Relaxed structures: Cd2ZnS3

In Cd2ZnS3, one Zn atom in 6 (site 1 of 2) was replaced by Al or In. All runs used one cell of 36 atoms, in which the atoms and the lattice relaxed.

Al substituting for Zn (site 1 of 2) in Cd2ZnS3 (P3m1), 1 in 6, relaxed in PBE (VASP):
{"group": "P31m", "cell": {"a": 7.077, "c": 20.172}, "sites": [["Al", "1a", 0, 0, 0.1588], ["Cd", "1a", 0, 0, 0.4997], ["Cd", "1a", 0, 0, 0.8435], ["Cd", "2b", "1/3", "2/3", 0.4977], ["Cd", "2b", "1/3", "2/3", 0.8469], ["Cd", "3c", 0, 0.6641, 0.3246], ["Cd", "3c", 0, 0.6652, 0.6719], ["S", "1a", 0, 0, 0.2722], ["S", "1a", 0, 0, 0.626], ["S", "1a", 0, 0, 0.9723], ["S", "2b", "1/3", "2/3", 0.2758], ["S", "2b", "1/3", "2/3", 0.6243], ["S", "2b", "1/3", "2/3", 0.9758], ["S", "3c", 0, 0.6647, 0.7995], ["S", "3c", 0, 0.6684, 0.4498], ["S", "3c", 0, 0.6805, 0.1257], ["Zn", "2b", "1/3", "2/3", 0.16], ["Zn", "3c", 0, 0.67, 0.0046]]}

In substituting for Zn (site 1 of 2) in Cd2ZnS3 (P3m1), 1 in 6, spin-polarized, relaxed in PBE (VASP):
{"group": "P31m", "cell": {"a": 7.125, "c": 20.157}, "sites": [["Cd", "1a", 0, 0, 0.4969], ["Cd", "1a", 0, 0, 0.848], ["Cd", "2b", "1/3", "2/3", 0.4996], ["Cd", "2b", "1/3", "2/3", 0.8421], ["Cd", "3c", 0, 0.6621, 0.326], ["Cd", "3c", 0, 0.6689, 0.6713], ["In", "1a", 0, 0, 0.1534], ["S", "1a", 0, 0, 0.2832], ["S", "1a", 0, 0, 0.6241], ["S", "1a", 0, 0, 0.9768], ["S", "2b", "1/3", "2/3", 0.2778], ["S", "2b", "1/3", "2/3", 0.6264], ["S", "2b", "1/3", "2/3", 0.97], ["S", "3c", 0, 0.6319, 0.1223], ["S", "3c", 0, 0.6648, 0.4526], ["S", "3c", 0, 0.67, 0.7986], ["Zn", "2b", "1/3", "2/3", 0.1609], ["Zn", "3c", 0, 0.6585, 0.0045]]}
